Orthorhombic Pb3SiGe2Sn2 from first principles

Pb3SiGe2Sn2 was modelled from Si2GeSn (Pmm2; itself made from Si by substitution) by replacing 75% of the Si by Pb in an ordered pattern.

How was it computed?
The geometry is from PBEsol (GPAW, 550 eV cutoff) under symmetry constraints. Values from the machine-learned potential PET-OMAD-S follow a separate relaxation.

Computing times, on virtual CPUs of a shared server
Method | k-points | One run
PBEsol (GPAW) | 7×7×7 | 2.9 min on 8 CPUs
PET-OMAD-S | n/a | under 1 s on 1 CPU
One run is the wall time to compute the 8-atom cell from scratch, at fixed geometry with those k-points, plus any analysis of its bands, orbitals and charges, which differs between methods.

The density of states is a broadened average over interpolated bands, and can be 20% or more from the value at the Fermi level itself.

Where are the atoms?
{"space_group": "Fmm2 (No. 42)", "abc_angstrom": [8.913, 8.961, 12.628], "angles": [90, 90, 90], "sites": [["Si", "4a", 0, 0, 0.1207], ["Pb", "4a", 0, 0, 0.6215], ["Pb", "8d", 0.232, 0, 0.2545], ["Ge", "8b", 0.25, 0.25, 0.3783], ["Sn", "8c", 0, 0.2678, 0.4962]]}

What does the calculation predict?
Property | PBEsol | PET-OMAD-S
Formation energy (eV/atom) | 0.221 | 0.219
Volume per atom (Å³) | 31.52 | 31.78
Bulk modulus (GPa) | n/a | 42
Density of states within 0.4 eV of E_F (states/eV per atom) | 0.15 | n/a

It has no band gap in PBEsol.

What is known of its stability?
At 0 K, PET-OMAD-S finds no imaginary vibration in a supercell of 64 atoms. In PBEsol it is unstable against its elements.